Crystal record: HfZrGa2Sn4 (Cmmm)

HfZrGa2Sn4 was modelled from ZrGaAl2 (I4/mmm) by replacing Al by Sn, then making a 1 + 1 superlattice of Zr and Hf (110) planes ({100} on the underlying tetragonal axes).

Method
The geometry is from r2SCAN (VASP, 450 eV cutoff) under symmetry constraints. Values from PBEsol (VASP) and the machine-learned potential PET-OMAD-S follow a separate relaxation.

Computing times, on virtual CPUs of a shared Intel Xeon server
Method | k-points | One run
r2SCAN (VASP) | 8×8×7 | not given
r2SCAN (GPAW) | 8×8×7 | 3.2 min on 8 CPUs
PBEsol (VASP) | 8×8×7 | not given
OFR2 (VASP) | 8×8×7 | not given
rSCAN (VASP) | 8×8×7 | not given
PET-OMAD-S | n/a | under 1 s on 1 CPU
One run is the wall time to compute the 8-atom cell from scratch, at fixed geometry with those k-points, plus any analysis of its bands, orbitals and charges, which differs between methods.

The density of states is a broadened average over interpolated bands, and can be 20% or more from the value at the Fermi level itself.

Properties
Property | Method and value
Formation energy (eV/atom) | r2SCAN gives −0.123, PBEsol gives −0.240, PET-OMAD-S gives −0.275
Volume per atom (Å³) | r2SCAN gives 21.46, PBEsol gives 20.99, PET-OMAD-S gives 20.76
Bulk modulus (GPa) | PET-OMAD-S gives 91
Density of states within 0.4 eV of E_F (states/eV per atom) | r2SCAN gives 0.57, PBEsol gives 0.59

It has no band gap in r2SCAN.

Stability
At 0 K, PET-OMAD-S finds no imaginary vibration in a supercell of 64 atoms.

Structure
The crystal is orthorhombic (Cmmm). Its primitive cell in JSON:
{"lattice_angstrom": [[5.5832, -0.0232, 0.0], [-2.2818, 5.0957, 0.0], [0.0, 0.0, 6.0453]], "species": ["Sn", "Sn", "Sn", "Sn", "Ga", "Ga", "Hf", "Zr"], "fractional": [[0.0, 0.5, 0.249], [0.5, 0.0, 0.751], [0.5, 0.0, 0.249], [0.0, 0.5, 0.751], [0.5, 0.5, 0.0], [0.0, 0.0, 0.5], [0.0, 0.0, 0.0], [0.5, 0.5, 0.5]]}